Relaxed structures: LaYPd5Zn5

In LaYPd5Zn5, one Zn atom in 15 (site 3 of 3) was replaced by Al, Ga or In. All runs used one cell of 36 atoms, in which the atoms and the lattice relaxed.

Al substituting for Zn (site 3 of 3) in LaYPd5Zn5 (P3m1), 1 in 15, relaxed in PBEsol:
{"group": "P31m", "cell": {"a": 9.194, "c": 8.552}, "sites": [["Al", "1a", 0, 0, 0.4862], ["La", "3c", 0, 0.6584, 0.4684], ["Pd", "1a", 0, 0, 0.9872], ["Pd", "2b", "1/3", "2/3", 0.9877], ["Pd", "3c", 0, 0.1668, 0.2466], ["Pd", "3c", 0, 0.3238, 0.5138], ["Pd", "6d", 0.1672, 0.4995, 0.2493], ["Y", "3c", 0, 0.6686, 0.0315], ["Zn", "2b", "1/3", "2/3", 0.4983], ["Zn", "3c", 0, 0.1665, 0.7542], ["Zn", "3c", 0, 0.3363, 0.0029], ["Zn", "6d", 0.1666, 0.4993, 0.7512]]}

Ga substituting for Zn (site 3 of 3) in LaYPd5Zn5 (P3m1), 1 in 15, relaxed in PBEsol:
{"group": "P31m", "cell": {"a": 9.191, "c": 8.553}, "sites": [["Ga", "1a", 0, 0, 0.5089], ["La", "3c", 0, 0.3369, 0.5316], ["Pd", "1a", 0, 0, 0.0138], ["Pd", "2b", "1/3", "2/3", 0.0126], ["Pd", "3c", 0, 0.6691, 0.4865], ["Pd", "3c", 0, 0.8329, 0.7532], ["Pd", "6d", 0.1668, 0.6666, 0.7515], ["Y", "3c", 0, 0.3325, 0.9683], ["Zn", "2b", "1/3", "2/3", 0.5022], ["Zn", "3c", 0, 0.6649, 0.9967], ["Zn", "3c", 0, 0.8322, 0.2468], ["Zn", "6d", 0.1661, 0.6659, 0.2483]]}

In substituting for Zn (site 3 of 3) in LaYPd5Zn5 (P3m1), 1 in 15, relaxed in PBEsol:
{"group": "P31m", "cell": {"a": 9.213, "c": 8.601}, "sites": [["In", "1a", 0, 0, 0.5], ["La", "3c", 0, 0.6553, 0.4632], ["Pd", "1a", 0, 0, 0.9849], ["Pd", "2b", "1/3", "2/3", 0.9881], ["Pd", "3c", 0, 0.1685, 0.2386], ["Pd", "3c", 0, 0.3239, 0.514], ["Pd", "6d", 0.167, 0.5006, 0.25], ["Y", "3c", 0, 0.6728, 0.0303], ["Zn", "2b", "1/3", "2/3", 0.4987], ["Zn", "3c", 0, 0.1736, 0.7626], ["Zn", "3c", 0, 0.3437, 0.004], ["Zn", "6d", 0.1663, 0.5019, 0.7505]]}
